Relaxed structures: Pt2Ni2CuRu3

In Pt2Ni2CuRu3, every Cu atom was replaced by Co, Rh or Ag. Each began in the structure of Pt2Ni2CuRu3, and the atoms and the lattice relaxed within its symmetry.

Pt2Ni2CuRu3 (I4mm), relaxed in r2SCAN:
{"group": "I4mm", "cell": {"a": 3.782, "c": 14.582}, "sites": [["Cu", "2a", 0, 0, 0.3873], ["Ni", "4b", 0, 0.5, 0.0015], ["Pt", "2a", 0, 0, 0.1309], ["Pt", "2a", 0, 0, 0.6251], ["Ru", "2a", 0, 0, 0.8841], ["Ru", "4b", 0, 0.5, 0.263]]}

Pt2Ni2CuRu3 (I4mm), relaxed in HSE06:
{"group": "I4mm", "cell": {"a": 3.771, "c": 14.529}, "sites": [["Cu", "2a", 0, 0, 0.3876], ["Ni", "4b", 0, 0.5, 0.0013], ["Pt", "2a", 0, 0, 0.1322], ["Pt", "2a", 0, 0, 0.6256], ["Ru", "2a", 0, 0, 0.882], ["Ru", "4b", 0, 0.5, 0.2632]]}

Pt2Ni2CuRu3 (I4mm), relaxed in HISS:
{"group": "I4mm", "cell": {"a": 3.75, "c": 14.52}, "sites": [["Cu", "2a", 0, 0, 0.3869], ["Ni", "4b", 0, 0.5, 0.0013], ["Pt", "2a", 0, 0, 0.1321], ["Pt", "2a", 0, 0, 0.6254], ["Ru", "2a", 0, 0, 0.8847], ["Ru", "4b", 0, 0.5, 0.2623]]}

Pt2Ni2CoRu3 (I4mm), spin-polarized, relaxed in PBEsol:
{"group": "I4mm", "cell": {"a": 3.735, "c": 14.561}, "sites": [["Co", "2a", 0, 0, 0.3819], ["Ni", "4b", 0, 0.5, 0.0013], ["Pt", "2a", 0, 0, 0.1297], ["Pt", "2a", 0, 0, 0.6269], ["Ru", "2a", 0, 0, 0.885], ["Ru", "4b", 0, 0.5, 0.2652]]}

Pt2Ni2Ru3Rh (I4mm), relaxed in PBEsol:
{"group": "I4mm", "cell": {"a": 3.778, "c": 14.678}, "sites": [["Ni", "4b", 0, 0.5, 0.0039], ["Pt", "2a", 0, 0, 0.1291], ["Pt", "2a", 0, 0, 0.6269], ["Rh", "2a", 0, 0, 0.3848], ["Ru", "2a", 0, 0, 0.8831], ["Ru", "4b", 0, 0.5, 0.2624]]}

Pt2Ni2Ru3Rh (I4mm), relaxed in HSE06:
{"group": "I4mm", "cell": {"a": 3.79, "c": 14.59}, "sites": [["Ni", "4b", 0, 0.5, 0.0038], ["Pt", "2a", 0, 0, 0.1308], ["Pt", "2a", 0, 0, 0.6238], ["Rh", "2a", 0, 0, 0.3875], ["Ru", "2a", 0, 0, 0.8803], ["Ru", "4b", 0, 0.5, 0.2633]]}

Pt2Ni2Ru3Rh (I4mm), relaxed in HISS:
{"group": "I4mm", "cell": {"a": 3.778, "c": 14.562}, "sites": [["Ni", "4b", 0, 0.5, 0.0039], ["Pt", "2a", 0, 0, 0.1318], ["Pt", "2a", 0, 0, 0.6228], ["Rh", "2a", 0, 0, 0.3885], ["Ru", "2a", 0, 0, 0.8788], ["Ru", "4b", 0, 0.5, 0.2634]]}

Pt2Ni2AgRu3 (I4mm), relaxed in PBEsol:
{"group": "I4mm", "cell": {"a": 3.813, "c": 14.762}, "sites": [["Ag", "2a", 0, 0, 0.389], ["Ni", "4b", 0, 0.5, 0.0069], ["Pt", "2a", 0, 0, 0.1302], ["Pt", "2a", 0, 0, 0.6263], ["Ru", "2a", 0, 0, 0.8813], ["Ru", "4b", 0, 0.5, 0.258]]}

Pt2Ni2AgRu3 (I4mm), relaxed in HSE06:
{"group": "I4mm", "cell": {"a": 3.821, "c": 14.759}, "sites": [["Ag", "2a", 0, 0, 0.3893], ["Ni", "4b", 0, 0.5, 0.0069], ["Pt", "2a", 0, 0, 0.1312], ["Pt", "2a", 0, 0, 0.6263], ["Ru", "2a", 0, 0, 0.8792], ["Ru", "4b", 0, 0.5, 0.2584]]}

Pt2Ni2AgRu3 (I4mm), relaxed in HISS:
{"group": "I4mm", "cell": {"a": 3.809, "c": 14.687}, "sites": [["Ag", "2a", 0, 0, 0.3885], ["Ni", "4b", 0, 0.5, 0.0065], ["Pt", "2a", 0, 0, 0.1311], ["Pt", "2a", 0, 0, 0.6262], ["Ru", "2a", 0, 0, 0.8823], ["Ru", "4b", 0, 0.5, 0.2577]]}

Pt2Ni2AgRu3 (I4mm), held on the lattice of Pt2Ni2CuRu3, relaxed in r2SCAN:
{"group": "I4mm", "cell": {"a": 3.782, "c": 14.583}, "sites": [["Ag", "2a", 0, 0, 0.3897], ["Ni", "4b", 0, 0.5, 0.0064], ["Pt", "2a", 0, 0, 0.1293], ["Pt", "2a", 0, 0, 0.6254], ["Ru", "2a", 0, 0, 0.8829], ["Ru", "4b", 0, 0.5, 0.2582]]}

Pt2Ni2AgRu3 (I4mm), held on the lattice of Pt2Ni2CuRu3, relaxed in PBEsol:
{"group": "I4mm", "cell": {"a": 3.764, "c": 14.528}, "sites": [["Ag", "2a", 0, 0, 0.3891], ["Ni", "4b", 0, 0.5, 0.0064], ["Pt", "2a", 0, 0, 0.1293], ["Pt", "2a", 0, 0, 0.6259], ["Ru", "2a", 0, 0, 0.8831], ["Ru", "4b", 0, 0.5, 0.2581]]}

Pt2Ni2AgRu3 (I4mm), held on the lattice of Pt2Ni2CuRu3, relaxed in HSE06:
{"group": "I4mm", "cell": {"a": 3.771, "c": 14.528}, "sites": [["Ag", "2a", 0, 0, 0.3892], ["Ni", "4b", 0, 0.5, 0.0063], ["Pt", "2a", 0, 0, 0.1301], ["Pt", "2a", 0, 0, 0.6258], ["Ru", "2a", 0, 0, 0.8823], ["Ru", "4b", 0, 0.5, 0.2582]]}

Pt2Ni2AgRu3 (I4mm), held on the lattice of Pt2Ni2CuRu3, relaxed in HISS:
{"group": "I4mm", "cell": {"a": 3.75, "c": 14.52}, "sites": [["Ag", "2a", 0, 0, 0.3887], ["Ni", "4b", 0, 0.5, 0.0061], ["Pt", "2a", 0, 0, 0.1303], ["Pt", "2a", 0, 0, 0.6257], ["Ru", "2a", 0, 0, 0.8841], ["Ru", "4b", 0, 0.5, 0.2578]]}
